Relaxed structures: ScTaO4

In ScTaO4, every Sc atom was replaced by Al, Ti or La. Each began in the structure of ScTaO4, and the atoms and the lattice relaxed within its symmetry.

TiTaO4 (P-4m2), spin-polarized, unstable to distortion according to a learned potential, relaxed in PBEsol (VASP):
{"group": "P-4m2", "cell": {"a": 3.459, "c": 5.047}, "sites": [["O", "2g", 0, 0.5, 0.1852], ["O", "2g", 0, 0.5, 0.6937], ["Ta", "1a", 0, 0, 0], ["Ti", "1c", 0.5, 0.5, 0.5]]}

AlTaO4 (P-4m2), held on the lattice of ScTaO4, relaxed in PBEsol (VASP):
{"group": "P-4m2", "cell": {"a": 3.486, "c": 5.147}, "sites": [["Al", "1c", 0.5, 0.5, 0.5], ["O", "2g", 0, 0.5, 0.164], ["O", "2g", 0, 0.5, 0.6695], ["Ta", "1a", 0, 0, 0]]}
